Relaxed structures: AgHS

Biaxial strain was applied to AgHS in the (100) plane. Positive strain is tensile. Indices refer to the conventional cell of the ordered crystal (Aem2). The atoms and the rest of the lattice relaxed, so that the only stress is the imposed one.

AgHS (Aem2), relaxed in HSE06+D3 (VASP):
{"group": "Aem2", "cell": {"a": 4.711, "b": 7.57, "c": 6.42}, "sites": [["Ag", "4a", 0, 0, 0.004], ["H", "4c", 0.4065, 0.25, 0.3226], ["S", "4c", 0.3018, 0.25, 0.5182]]}

AgHS (Aem2), relaxed in rVV10 (Quantum ESPRESSO):
{"group": "Aem2", "cell": {"a": 4.744, "b": 7.568, "c": 6.279}, "sites": [["Ag", "4a", 0, 0, 0.4916], ["H", "4c", 0.4085, 0.25, 0.1848], ["S", "4c", 0.312, 0.25, 0.9787]]}

AgHS (Aem2), relaxed in LDA (VASP) (doubtful: it relaxed to a cell whose proportions differ from the given one's by over 8%):
{"group": "Aem2", "cell": {"a": 4.79, "b": 7.252, "c": 5.775}, "sites": [["Ag", "4a", 0, 0, 0.4976], ["H", "4c", 0.4344, 0.25, 0.1864], ["S", "4c", 0.3005, 0.25, 0.9711]]}

AgHS (Aem2), -1.5% biaxial strain in the (100) plane, relaxed in HSE06+D3 (VASP):
{"group": "Aem2", "cell": {"a": 4.835, "b": 7.459, "c": 6.323}, "sites": [["Ag", "4a", 0, 0, 0.0028], ["H", "4c", 0.4063, 0.25, 0.3223], ["S", "4c", 0.3007, 0.25, 0.5199]]}

AgHS (Aem2), -1.5% biaxial strain in the (100) plane, relaxed in rVV10 (Quantum ESPRESSO):
{"group": "Aem2", "cell": {"a": 4.898, "b": 7.454, "c": 6.181}, "sites": [["Ag", "4a", 0, 0, 0.0067], ["H", "4c", 0.4079, 0.25, 0.3151], ["S", "4c", 0.3092, 0.25, 0.523]]}

AgHS (Aem2), -1.5% biaxial strain in the (100) plane, relaxed in r2SCAN+D3(BJ) (our DFT code) (doubtful: it relaxed to a cell whose proportions differ from the given one's by over 8%):
{"group": "Aem2", "cell": {"a": 4.997, "b": 7.289, "c": 5.982}, "sites": [["Ag", "4a", 0, 0, 0.0031], ["H", "4c", 0.4093, 0.25, 0.3167], ["S", "4c", 0.3006, 0.25, 0.5252]]}

AgHS (Aem2), -1.5% biaxial strain in the (100) plane, relaxed in LDA (VASP) (doubtful: it relaxed to a cell whose proportions differ from the given one's by over 8%):
{"group": "Aem2", "cell": {"a": 4.931, "b": 7.152, "c": 5.689}, "sites": [["Ag", "4a", 0, 0, 0.0025], ["H", "4c", 0.435, 0.25, 0.184], ["S", "4c", 0.2982, 0.25, 0.9686]]}

AgHS (Aem2), -0.75% biaxial strain in the (100) plane, relaxed in HSE06+D3 (VASP):
{"group": "Aem2", "cell": {"a": 4.771, "b": 7.516, "c": 6.371}, "sites": [["Ag", "4a", 0, 0, 0.4965], ["H", "4c", 0.4062, 0.25, 0.1777], ["S", "4c", 0.3013, 0.25, 0.981]]}

AgHS (Aem2), -0.75% biaxial strain in the (100) plane, relaxed in rVV10 (Quantum ESPRESSO):
{"group": "Aem2", "cell": {"a": 4.821, "b": 7.51, "c": 6.228}, "sites": [["Ag", "4a", 0, 0, 0.0077], ["H", "4c", 0.4081, 0.25, 0.3151], ["S", "4c", 0.3106, 0.25, 0.5221]]}

AgHS (Aem2), -0.75% biaxial strain in the (100) plane, relaxed in r2SCAN+D3(BJ) (our DFT code) (doubtful: it relaxed to a cell whose proportions differ from the given one's by over 8%):
{"group": "Aem2", "cell": {"a": 4.919, "b": 7.344, "c": 6.027}, "sites": [["Ag", "4a", 0, 0, 0.0041], ["H", "4c", 0.4101, 0.25, 0.3166], ["S", "4c", 0.3019, 0.25, 0.5242]]}

AgHS (Aem2), -0.75% biaxial strain in the (100) plane, relaxed in LDA (VASP) (doubtful: it relaxed to a cell whose proportions differ from the given one's by over 8%):
{"group": "Aem2", "cell": {"a": 4.857, "b": 7.206, "c": 5.732}, "sites": [["Ag", "4a", 0, 0, 0.0001], ["H", "4c", 0.4349, 0.25, 0.1851], ["S", "4c", 0.2992, 0.25, 0.9699]]}

AgHS (Aem2), +0.75% biaxial strain in the (100) plane, relaxed in HSE06+D3 (VASP):
{"group": "Aem2", "cell": {"a": 4.662, "b": 7.63, "c": 6.467}, "sites": [["Ag", "4a", 0, 0, 0.0047], ["H", "4c", 0.4046, 0.25, 0.3227], ["S", "4c", 0.3012, 0.25, 0.5175]]}

AgHS (Aem2), +0.75% biaxial strain in the (100) plane, relaxed in rVV10 (Quantum ESPRESSO):
{"group": "Aem2", "cell": {"a": 4.674, "b": 7.624, "c": 6.322}, "sites": [["Ag", "4a", 0, 0, 0.491], ["H", "4c", 0.4089, 0.25, 0.1846], ["S", "4c", 0.3131, 0.25, 0.9795]]}

AgHS (Aem2), +0.75% biaxial strain in the (100) plane, relaxed in r2SCAN+D3(BJ) (our DFT code):
{"group": "Aem2", "cell": {"a": 4.763, "b": 7.455, "c": 6.118}, "sites": [["Ag", "4a", 0, 0, 0.4937], ["H", "4c", 0.411, 0.25, 0.1838], ["S", "4c", 0.3045, 0.25, 0.9776]]}

AgHS (Aem2), +1.5% biaxial strain in the (100) plane, relaxed in HSE06+D3 (VASP):
{"group": "Aem2", "cell": {"a": 4.605, "b": 7.686, "c": 6.515}, "sites": [["Ag", "4a", 0, 0, 0.0048], ["H", "4c", 0.4051, 0.25, 0.3233], ["S", "4c", 0.3012, 0.25, 0.5168]]}

AgHS (Aem2), +1.5% biaxial strain in the (100) plane, relaxed in rVV10 (Quantum ESPRESSO):
{"group": "Aem2", "cell": {"a": 4.604, "b": 7.681, "c": 6.37}, "sites": [["Ag", "4a", 0, 0, 0.4906], ["H", "4c", 0.4093, 0.25, 0.1843], ["S", "4c", 0.3142, 0.25, 0.9802]]}

AgHS (Aem2), +1.5% biaxial strain in the (100) plane, relaxed in r2SCAN+D3(BJ) (our DFT code):
{"group": "Aem2", "cell": {"a": 4.688, "b": 7.511, "c": 6.164}, "sites": [["Ag", "4a", 0, 0, 0.4928], ["H", "4c", 0.4116, 0.25, 0.1838], ["S", "4c", 0.3058, 0.25, 0.9784]]}

AgHS (Aem2), +1.5% biaxial strain in the (100) plane, relaxed in LDA (VASP) (doubtful: it relaxed to a cell whose proportions differ from the given one's by over 8%):
{"group": "Aem2", "cell": {"a": 4.633, "b": 7.369, "c": 5.862}, "sites": [["Ag", "4a", 0, 0, 0.4934], ["H", "4c", 0.4339, 0.25, 0.1883], ["S", "4c", 0.3028, 0.25, 0.9734]]}

AgHS (Aem2), +1.5% biaxial strain in the (100) plane, other dimensions held, relaxed in HSE06+D3 (VASP):
{"group": "Aem2", "cell": {"a": 4.71, "b": 7.686, "c": 6.515}, "sites": [["Ag", "4a", 0, 0, 0.0024], ["H", "4c", 0.403, 0.25, 0.3254], ["S", "4c", 0.2954, 0.25, 0.5171]]}

AgHS (Aem2), +1.5% biaxial strain in the (100) plane, other dimensions held, relaxed in rVV10 (Quantum ESPRESSO):
{"group": "Aem2", "cell": {"a": 4.749, "b": 7.681, "c": 6.37}, "sites": [["Ag", "4a", 0, 0, 0.4936], ["H", "4c", 0.4058, 0.25, 0.1818], ["S", "4c", 0.3064, 0.25, 0.9796]]}

AgHS (Aem2), +1.5% biaxial strain in the (100) plane, other dimensions held, relaxed in r2SCAN+D3(BJ) (our DFT code) (doubtful: it relaxed to a cell whose proportions differ from the given one's by over 8%):
{"group": "Aem2", "cell": {"a": 4.84, "b": 7.511, "c": 6.164}, "sites": [["Ag", "4a", 0, 0, 0.4957], ["H", "4c", 0.4057, 0.25, 0.1814], ["S", "4c", 0.298, 0.25, 0.978]]}

AgHS (Aem2), +1.5% biaxial strain in the (100) plane, other dimensions held, relaxed in LDA (VASP) (doubtful: it relaxed to a cell whose proportions differ from the given one's by over 8%):
{"group": "Aem2", "cell": {"a": 4.783, "b": 7.369, "c": 5.862}, "sites": [["Ag", "4a", 0, 0, 0.4976], ["H", "4c", 0.4284, 0.25, 0.1846], ["S", "4c", 0.2955, 0.25, 0.973]]}
